Computed properties of Ta2WMo2 (Fmmm)

The starting structure is that of Mo (Im-3m), with 2/5 of the Mo replaced by Ta and 1/5 of the Mo replaced by W in one ordered arrangement.

Method
Quantum ESPRESSO relaxed the cell in PBEsol, with GBRV 1.5 ultrasoft PBEsol pseudopotentials, cutoffs of 50 Ry for the orbitals and 400 Ry for the density, and Gaussian smearing of 0.1 eV. A copy was also relaxed with the machine-learned potential PET-OMAD-S.

Computing times, on virtual CPUs of a shared server
Method | k-points | One run
PBEsol (Quantum ESPRESSO) | 14×14×14 | 2.1 min on 16 CPUs
PET-OMAD-S | n/a | under 1 s on 1 CPU
One run is the wall time to compute the 5-atom cell from scratch, at fixed geometry with those k-points, plus any analysis of its bands, orbitals and charges, which differs between methods.

The density of states is a broadened average over interpolated bands, and can be 20% or more from the value at the Fermi level itself.

Properties
Formation energy (eV/atom): PBEsol gives −0.062, PET-OMAD-S gives −0.037
Volume per atom (Å³): PBEsol gives 16.21, PET-OMAD-S gives 16.27
Bulk modulus (GPa): PET-OMAD-S gives 229
Density of states at E_F (states/eV per atom): PBEsol gives 0.54

It has no band gap in PBEsol, and the states at the Fermi level are mainly Ta d and Mo d.

Stability
At 0 K, PET-OMAD-S finds no imaginary vibration in a supercell of 80 atoms.

Structure
{"space_group": "Fmmm (No. 69)", "abc_angstrom": [3.166, 4.565, 22.43], "angles": [90, 90, 90], "sites": [["Mo", "8i", 0, 0, 0.0966], ["Ta", "8i", 0, 0, 0.3031], ["W", "4b", 0, 0, 0.5]]}